Relaxed structures: RuCo3Al4

In RuCo3Al4, every Ru atom was replaced by Ni, Ag or Pt. Each began in the structure of RuCo3Al4, and the atoms and the lattice relaxed within its symmetry.

RuCo3Al4 (P4/mmm), relaxed in r2SCAN (VASP):
{"group": "P4/mmm", "cell": {"a": 2.87, "c": 11.457}, "sites": [["Al", "2h", 0.5, 0.5, 0.1226], ["Al", "2h", 0.5, 0.5, 0.368], ["Co", "1a", 0, 0, 0], ["Co", "2g", 0, 0, 0.2428], ["Ru", "1b", 0, 0, 0.5]]}

RuCo3Al4 (P4/mmm), relaxed in MS-B86bl (VASP):
{"group": "P4/mmm", "cell": {"a": 2.882, "c": 11.501}, "sites": [["Al", "2h", 0.5, 0.5, 0.1228], ["Al", "2h", 0.5, 0.5, 0.369], ["Co", "1a", 0, 0, 0], ["Co", "2g", 0, 0, 0.2432], ["Ru", "1b", 0, 0, 0.5]]}

NiCo3Al4 (P4/mmm), relaxed in MS-B86bl (VASP):
{"group": "P4/mmm", "cell": {"a": 2.829, "c": 11.515}, "sites": [["Al", "2h", 0.5, 0.5, 0.1243], ["Al", "2h", 0.5, 0.5, 0.3731], ["Co", "1a", 0, 0, 0], ["Co", "2g", 0, 0, 0.2484], ["Ni", "1b", 0, 0, 0.5]]}

AgCo3Al4 (P4/mmm), relaxed in MS-B86bl (VASP):
{"group": "P4/mmm", "cell": {"a": 2.822, "c": 12.635}, "sites": [["Ag", "1b", 0, 0, 0.5], ["Al", "2h", 0.5, 0.5, 0.1136], ["Al", "2h", 0.5, 0.5, 0.3411], ["Co", "1a", 0, 0, 0], ["Co", "2g", 0, 0, 0.2288]]}

PtCo3Al4 (P4/mmm), relaxed in MS-B86bl (VASP):
{"group": "P4/mmm", "cell": {"a": 2.807, "c": 12.328}, "sites": [["Al", "2h", 0.5, 0.5, 0.1173], ["Al", "2h", 0.5, 0.5, 0.3541], ["Co", "1a", 0, 0, 0], ["Co", "2g", 0, 0, 0.2349], ["Pt", "1b", 0, 0, 0.5]]}
